Computed properties of Hf2Pt3Ru3 (Pmmm)

This crystal was built from Hf2Pt3Ni3 (Pmmm) by replacing Ni by Ru.

How was it computed?
Structure relaxed by r2SCAN in the program VASP. Also run on that structure: MS0 (VASP). Relaxed separately: PBEsol (Quantum ESPRESSO) and the machine-learned potential MACE-MPA-0.

Computing times, on virtual CPUs of a shared Intel Xeon server
Method | k-points | One run
r2SCAN (VASP) | 11×11×5 | not given
r2SCAN (GPAW) | 11×11×5 | 9.4 min on 8 CPUs
PBEsol (Quantum ESPRESSO) | 11×11×5 | not given
MS0 (VASP) | 11×11×5 | not given
MACE-MPA-0 | n/a | under 1 s on 1 CPU
One run is the wall time to compute the 8-atom cell from scratch, at fixed geometry with those k-points, plus any analysis of its bands, orbitals and charges, which differs between methods.

MS0 is the first meta-GGA “made simple”. The density of states is a broadened average over interpolated bands, and can be 20% or more from the value at the Fermi level itself.

Where are the atoms?
The crystal is orthorhombic (Pmmm). Its primitive cell in extended XYZ format, in Å:
8
Lattice="3.932 0 0 0 3.9317 0 0 0 8.0022" pbc="T T T"
Ru 1.966 0 0
Ru 1.966 1.966 1.968
Ru 1.966 1.966 6.034
Hf 0 0 1.951
Hf 0 0 6.051
Pt 1.966 0 4.001
Pt 0 1.966 0
Pt 0 1.966 4.001

What does the calculation predict?
Property | r2SCAN | PBEsol | MACE-MPA-0 | MS0
Formation energy (eV/atom) | −0.756 | −0.692 | −0.693 | n/a
Volume per atom (Å³) | 15.46 | 15.18 | 15.85 | n/a
Bulk modulus (GPa) | n/a | n/a | 232 | n/a
Density of states at E_F (states/eV per atom) | 0.84 | 0.91 | n/a | 0.75

It has no band gap in r2SCAN, and the states at the Fermi level are mainly Ru d.

What is known of its stability?
At 0 K, MACE-MPA-0 finds no imaginary vibration in a supercell of 32 atoms.